Relaxed structures: SrBiO2Br

Films of SrBiO2Br were cut with (010) or (110) faces. Each has the bulk's composition, and bare surfaces. Indices refer to the conventional cell of the ordered crystal (P21/m). The in-plane lattice was held at the bulk's, and all atoms relaxed.

SrBiO2Br (P21/m), relaxed in HSE06:
{"group": "P2_1/m", "cell": {"a": 7.135, "b": 4.26, "c": 7.919, "beta": 104.64}, "sites": [["Bi", "2e", 0.1544, 0.75, 0.91], ["Br", "2e", 0.4375, 0.25, 0.6997], ["O", "2e", 0.0093, 0.25, 0.3459], ["O", "2e", 0.0345, 0.25, 0.9124], ["Sr", "2e", 0.1755, 0.75, 0.4223]]}

SrBiO2Br (P21/m), relaxed in PBEsol:
{"group": "P2_1/m", "cell": {"a": 6.984, "b": 4.244, "c": 7.87, "beta": 104.79}, "sites": [["Bi", "2e", 0.1609, 0.75, 0.9098], ["Br", "2e", 0.436, 0.25, 0.7041], ["O", "2e", 0.0092, 0.25, 0.3501], ["O", "2e", 0.0338, 0.25, 0.9094], ["Sr", "2e", 0.1757, 0.75, 0.4209]]}

SrBiO2Br (P21/m), relaxed in r2SCAN:
{"group": "P2_1/m", "cell": {"a": 7.092, "b": 4.268, "c": 7.921, "beta": 104.7}, "sites": [["Bi", "2e", 0.1574, 0.75, 0.9105], ["Br", "2e", 0.4357, 0.25, 0.6995], ["O", "2e", 0.0085, 0.25, 0.3466], ["O", "2e", 0.0348, 0.25, 0.9116], ["Sr", "2e", 0.1756, 0.75, 0.4214]]}

SrBiO2Br (P21/m), relaxed in r2SCAN+rVV10:
{"group": "P2_1/m", "cell": {"a": 7.001, "b": 4.253, "c": 7.879, "beta": 104.79}, "sites": [["Bi", "2e", 0.161, 0.75, 0.9119], ["Br", "2e", 0.4346, 0.25, 0.7006], ["O", "2e", 0.0078, 0.25, 0.3464], ["O", "2e", 0.0362, 0.25, 0.9121], ["Sr", "2e", 0.1757, 0.75, 0.4205]]}

The (010) surface of SrBiO2Br (P21/m), 10.6 Å film, relaxed in HSE06:
25
Lattice="7.9191 -0.0036 0 -1.8009 6.9036 0 0 0 21.4888" pbc="T T F"
Br 4.634 3.157 6.495
Sr 3.142 5.86 6.494
O 0.912 6.812 6.49
O 7.179 0.06 6.571
Bi -0.808 5.745 6.709
Bi 6.953 1.036 8.553
Sr 3.027 1.258 8.551
Br 1.349 3.915 8.586
O -0.976 6.606 8.647
O 3.366 6.899 8.61
O 2.728 0.104 10.744
O 7.206 0.189 10.744
Br 4.735 3.049 10.744
Sr 3.099 5.748 10.744
Bi -0.753 5.804 10.744
O -0.976 6.606 12.841
Bi 6.953 1.036 12.936
Sr 3.027 1.258 12.937
Br 1.349 3.915 12.902
O 3.366 6.899 12.878
Bi -0.808 5.745 14.78
O 7.179 0.06 14.918
Br 4.634 3.157 14.994
Sr 3.142 5.86 14.995
O 0.912 6.812 14.998

The (010) surface of SrBiO2Br (P21/m), 10.6 Å film, relaxed in PBEsol:
25
Lattice="7.8695 0.003 0 -1.7839 6.7522 0 0 0 21.4888" pbc="T T F"
Sr 3.137 5.723 6.514
O 0.941 6.685 6.481
O 7.108 0.098 6.553
Br 4.71 3.086 6.664
Bi -0.801 5.611 6.702
Bi 6.877 1.073 8.564
Sr 2.99 1.218 8.572
Br 1.299 3.826 8.596
O 3.315 6.728 8.618
O -0.958 6.481 8.654
O 2.736 0.086 10.744
O 7.128 0.2 10.744
Br 4.742 2.948 10.744
Bi -0.753 5.633 10.744
Sr 3.093 5.602 10.744
O -0.958 6.481 12.834
Bi 6.877 1.073 12.925
Sr 2.99 1.218 12.917
Br 1.299 3.826 12.893
O 3.315 6.728 12.87
Br 4.71 3.086 14.825
Bi -0.801 5.611 14.786
O 7.108 0.098 14.936
Sr 3.137 5.723 14.975
O 0.941 6.685 15.008

The (010) surface of SrBiO2Br (P21/m), 10.6 Å film, relaxed in r2SCAN:
25
Lattice="7.9208 -0.0017 0 -1.7997 6.8598 0 0 0 21.4888" pbc="T T F"
Br 4.664 3.118 6.537
Sr 3.144 5.825 6.48
O 0.916 6.785 6.476
O 7.173 0.077 6.55
Bi -0.81 5.706 6.69
Bi 6.946 1.053 8.551
Sr 3.018 1.249 8.557
Br 1.355 3.902 8.59
O -0.975 6.562 8.643
O 3.361 6.852 8.606
O 2.732 0.093 10.744
O 7.197 0.193 10.744
Br 4.746 3.005 10.744
Bi -0.758 5.743 10.744
Sr 3.107 5.7 10.744
O -0.975 6.562 12.846
Bi 6.946 1.053 12.937
Sr 3.018 1.249 12.932
Br 1.355 3.902 12.899
O 3.361 6.852 12.883
Bi -0.81 5.706 14.798
O 7.173 0.077 14.939
Br 4.664 3.118 14.952
Sr 3.144 5.825 15.009
O 0.916 6.785 15.013

The (010) surface of SrBiO2Br (P21/m), 10.6 Å film, relaxed in r2SCAN+rVV10:
25
Lattice="7.879 0.0008 0 -1.7879 6.7689 0 0 0 21.4888" pbc="T T F"
O 7.139 0.105 6.545
Sr 3.134 5.761 6.476
O 0.912 6.709 6.477
Br 4.661 3.067 6.585
Bi -0.81 5.623 6.688
Bi 6.909 1.065 8.561
Sr 2.992 1.226 8.57
Br 1.343 3.856 8.608
O -0.977 6.461 8.646
O 3.348 6.755 8.609
O 2.713 0.081 10.744
O 7.159 0.203 10.744
Br 4.736 2.945 10.744
Bi -0.762 5.639 10.744
Sr 3.101 5.616 10.744
O -0.977 6.461 12.843
Bi 6.909 1.065 12.928
Sr 2.992 1.226 12.918
Br 1.343 3.856 12.881
O 3.348 6.755 12.88
Bi -0.81 5.623 14.801
O 7.139 0.105 14.944
Br 4.661 3.067 14.903
Sr 3.134 5.761 15.013
O 0.912 6.709 15.012

The (110) surface of SrBiO2Br (P21/m), 10.8 Å film, relaxed in HSE06:
30
Lattice="7.9191 -0.003 0 -1.8009 8.1118 0 0 0 22.4424" pbc="T T F"
Br 4.629 1.899 6.483
O 3.435 6.3 6.777
O -1.043 6.352 6.787
Sr 1.276 7.358 7.243
Bi 5.079 7.251 7.508
Sr 3.173 4.19 7.917
Bi -0.853 4.484 7.915
O 0.984 5.252 8.473
Br 1.393 1.558 8.701
O 5.337 5.544 8.802
Br 2.925 7.763 10.122
O 6.867 3.957 10.196
O 3.415 4.034 10.33
Sr 1.232 5.105 10.927
Bi 5.12 4.97 11.024
Bi 7.12 2.059 11.418
Sr 3.088 1.927 11.516
O 0.906 2.999 12.112
O 5.373 3.072 12.246
Br -0.405 7.381 12.32
O 6.903 1.485 13.64
Br 2.928 5.474 13.741
O 3.337 1.78 13.969
Bi 5.174 2.549 14.528
Sr 1.148 2.843 14.526
Bi 5.36 7.89 14.934
Sr 1.244 7.786 15.199
O 0.886 0.732 15.665
O 5.364 0.68 15.656
Br -0.308 5.133 15.959

The (110) surface of SrBiO2Br (P21/m), 10.8 Å film, relaxed in PBEsol:
30
Lattice="7.8695 0.0025 0 -1.7839 7.9754 0 0 0 22.4424" pbc="T T F"
Br 4.725 1.91 6.662
O -1.015 6.32 6.805
O 3.39 6.263 6.781
Sr 1.26 7.294 7.291
Bi 5.037 7.227 7.539
Bi -0.839 4.423 7.932
Sr 3.169 4.178 7.953
O 1.013 5.212 8.502
Br 1.362 1.578 8.722
O 5.279 5.481 8.823
Br 2.953 7.629 10.144
O 6.847 3.917 10.206
O 3.362 3.987 10.344
Sr 1.215 5.029 10.936
Bi 5.077 4.936 11.051
Bi 7.092 1.985 11.391
Sr 3.083 1.889 11.506
O 0.937 2.931 12.098
O 5.321 3.004 12.237
Br -0.438 7.265 12.299
O 6.889 1.44 13.62
Br 2.937 5.34 13.72
O 3.286 1.706 13.941
Bi 5.138 2.495 14.51
Sr 1.129 2.74 14.49
Bi 5.347 7.669 14.903
Sr 1.255 7.6 15.152
O 5.313 0.598 15.637
O 0.909 0.655 15.662
Br -0.426 5.008 15.78

The (110) surface of SrBiO2Br (P21/m), 10.8 Å film, relaxed in r2SCAN:
30
Lattice="7.9208 -0.0015 0 -1.7997 8.0789 0 0 0 22.4424" pbc="T T F"
Br 4.679 1.912 6.524
O 3.438 6.309 6.769
O -1.032 6.363 6.786
Sr 1.277 7.36 7.247
Bi 5.084 7.268 7.514
Sr 3.186 4.197 7.92
Bi -0.849 4.474 7.911
O 0.997 5.249 8.473
Br 1.402 1.58 8.709
O 5.334 5.542 8.808
Br 2.929 7.725 10.126
O 6.876 3.95 10.195
O 3.411 4.03 10.335
Sr 1.228 5.089 10.929
Bi 5.122 4.973 11.036
Bi 7.122 2.031 11.407
Sr 3.095 1.916 11.514
O 0.912 2.975 12.108
O 5.368 3.054 12.248
Br -0.405 7.359 12.316
O 6.91 1.461 13.635
Br 2.922 5.425 13.734
O 3.326 1.756 13.969
Bi 5.173 2.531 14.532
Sr 1.137 2.808 14.523
Bi 5.361 7.814 14.928
Sr 1.247 7.724 15.195
O 5.355 0.642 15.657
O 0.885 0.696 15.674
Br -0.356 5.093 15.918

The (110) surface of SrBiO2Br (P21/m), 10.8 Å film, relaxed in r2SCAN+rVV10:
30
Lattice="7.879 0.0007 0 -1.7879 7.9943 0 0 0 22.4424" pbc="T T F"
Br 4.686 1.912 6.558
O -1.027 6.315 6.785
O 3.423 6.267 6.773
Sr 1.266 7.305 7.251
Bi 5.061 7.233 7.523
Sr 3.176 4.171 7.936
Bi -0.848 4.427 7.917
O 0.993 5.209 8.482
Br 1.392 1.574 8.733
O 5.311 5.51 8.82
Br 2.924 7.645 10.126
O 6.839 3.907 10.193
O 3.395 3.998 10.34
Sr 1.215 5.041 10.927
Bi 5.1 4.945 11.044
Bi 7.082 1.989 11.398
Sr 3.087 1.893 11.515
O 0.907 2.935 12.102
O 5.342 3.027 12.25
Br -0.409 7.283 12.317
O 6.871 1.424 13.623
Br 2.91 5.36 13.71
O 3.309 1.724 13.96
Bi 5.151 2.507 14.525
Sr 1.127 2.762 14.506
Bi 5.332 7.695 14.919
Sr 1.249 7.623 15.191
O 5.329 0.619 15.657
O 0.879 0.666 15.67
Br -0.383 5.022 15.884
